Relaxed structures: Pb4Nb2O9

In Pb4Nb2O9, every Nb atom was replaced by Ta or Bi. Each began in the structure of Pb4Nb2O9, and the atoms and the lattice relaxed within its symmetry.

Pb4Nb2O9 (P-3m1), unstable to distortion according to a learned potential, relaxed in PBE (VASP):
{"group": "P-3m1", "cell": {"a": 5.884, "c": 8.21}, "sites": [["Nb", "2d", "1/3", "2/3", 0.179], ["O", "3e", 0, 0.5, 0], ["O", "6i", 0.1694, 0.3389, 0.2787], ["Pb", "1a", 0, 0, 0], ["Pb", "1b", 0, 0, 0.5], ["Pb", "2d", "1/3", "2/3", 0.7768]]}

Pb4Bi2O9 (P-3m1), held on the lattice of Pb4Nb2O9, relaxed in PBE (VASP):
{"group": "P-3m1", "cell": {"a": 5.884, "c": 8.21}, "sites": [["Bi", "2d", "1/3", "2/3", 0.1808], ["O", "3e", 0, 0.5, 0], ["O", "6i", 0.155, 0.3101, 0.3013], ["Pb", "1a", 0, 0, 0], ["Pb", "1b", 0, 0, 0.5], ["Pb", "2d", "1/3", "2/3", 0.7547]]}
